Relaxed structures: In

The crystal structure of In was changed from I4/mmm to P63/mmc, Cmcm or C2/m. The composition was held, and the atoms and the lattice relaxed within each structure's symmetry.

In (I4/mmm), relaxed in AM05 (Quantum ESPRESSO):
{"group": "I4/mmm", "cell": {"a": 3.268, "c": 4.791}, "sites": [["In", "2a", 0, 0, 0]]}

In (P63/mmc), started as P63/mmc, relaxed in GAM (VASP):
{"group": "P6_3/mmc", "cell": {"a": 3.383, "c": 11.106}, "sites": [["In", "2a", 0, 0, 0], ["In", "2c", "1/3", "2/3", 0.25]]}

In (Cmcm), relaxed in r2SCAN (VASP):
{"group": "Cmcm", "cell": {"a": 3.478, "b": 5.534, "c": 5.52}, "sites": [["In", "4c", 0, 0.188, 0.25]]}

In (Cmcm), relaxed in AM05 (Quantum ESPRESSO):
{"group": "Cmcm", "cell": {"a": 3.443, "b": 5.501, "c": 5.455}, "sites": [["In", "4c", 0, 0.192, 0.25]]}
